Relaxed structures: ScTaO4

Hydrostatic pressure was applied to ScTaO4. The atoms and the lattice relaxed at each pressure.

ScTaO4 (Pc), relaxed in vdW-DF-C09 (SIESTA):
{"group": "Pc", "cell": {"a": 4.989, "b": 5.094, "c": 5.103, "beta": 98.68}, "sites": [["O", "2a", 0.0891, 0.0973, 0.3293], ["O", "2a", 0.4319, 0.4893, 0.9774], ["O", "2a", 0.5439, 0.0102, 0.0129], ["O", "2a", 0.9344, 0.3847, 0.6822], ["Sc", "2a", 0.7237, 0.2911, 0.2894], ["Ta", "2a", 0.2771, 0.2101, 0.7088]]}

ScTaO4 (Pc), at 3 GPa, relaxed in PBEsol (VASP):
{"group": "Pc", "cell": {"a": 4.974, "b": 5.069, "c": 5.09, "beta": 99.0}, "sites": [["O", "2a", 0.0872, 0.0944, 0.3315], ["O", "2a", 0.4314, 0.4901, 0.977], ["O", "2a", 0.5431, 0.0108, 0.0131], ["O", "2a", 0.9358, 0.3872, 0.6797], ["Sc", "2a", 0.724, 0.2926, 0.2903], ["Ta", "2a", 0.2786, 0.2096, 0.7083]]}

ScTaO4 (Pc), at 3 GPa, relaxed in vdW-DF-C09 (SIESTA):
{"group": "Pc", "cell": {"a": 4.949, "b": 5.091, "c": 5.048, "beta": 98.31}, "sites": [["O", "2a", 0.0926, 0.1049, 0.3232], ["O", "2a", 0.4311, 0.4892, 0.9797], ["O", "2a", 0.5455, 0.012, 0.0099], ["O", "2a", 0.9298, 0.3773, 0.6903], ["Sc", "2a", 0.7237, 0.2909, 0.2881], ["Ta", "2a", 0.2773, 0.2104, 0.7088]]}

ScTaO4 (Pc), at 6 GPa, relaxed in PBEsol (VASP):
{"group": "Pc", "cell": {"a": 4.937, "b": 5.066, "c": 5.04, "beta": 98.67}, "sites": [["O", "2a", 0.0905, 0.1017, 0.3257], ["O", "2a", 0.4305, 0.4899, 0.9793], ["O", "2a", 0.5448, 0.0123, 0.0105], ["O", "2a", 0.9315, 0.3802, 0.6871], ["Sc", "2a", 0.7239, 0.2922, 0.2893], ["Ta", "2a", 0.2788, 0.2099, 0.7082]]}

ScTaO4 (Pc), at 6 GPa, relaxed in vdW-DF-C09 (SIESTA):
{"group": "Pc", "cell": {"a": 4.911, "b": 5.087, "c": 4.995, "beta": 97.86}, "sites": [["O", "2a", 0.096, 0.1118, 0.3176], ["O", "2a", 0.4305, 0.4889, 0.9819], ["O", "2a", 0.5468, 0.0134, 0.0071], ["O", "2a", 0.9253, 0.3704, 0.6981], ["Sc", "2a", 0.7241, 0.2905, 0.2865], ["Ta", "2a", 0.2773, 0.2108, 0.7089]]}

ScTaO4 (Pc), at 12 GPa, relaxed in PBEsol (VASP):
{"group": "Pc", "cell": {"a": 4.867, "b": 5.059, "c": 4.947, "beta": 97.87}, "sites": [["O", "2a", 0.0965, 0.1137, 0.3159], ["O", "2a", 0.4293, 0.489, 0.9826], ["O", "2a", 0.5476, 0.0142, 0.0063], ["O", "2a", 0.9235, 0.3684, 0.7], ["Sc", "2a", 0.7243, 0.2916, 0.2865], ["Ta", "2a", 0.2788, 0.2105, 0.7087]]}

ScTaO4 (Pc), at 12 GPa, relaxed in vdW-DF-C09 (SIESTA):
{"group": "Pc", "cell": {"a": 4.842, "b": 5.078, "c": 4.904, "beta": 96.94}, "sites": [["O", "2a", 0.1015, 0.1215, 0.3093], ["O", "2a", 0.4295, 0.4882, 0.9846], ["O", "2a", 0.5492, 0.0146, 0.0032], ["O", "2a", 0.9178, 0.3604, 0.7101], ["Sc", "2a", 0.7249, 0.2902, 0.2826], ["Ta", "2a", 0.2771, 0.2113, 0.7102]]}
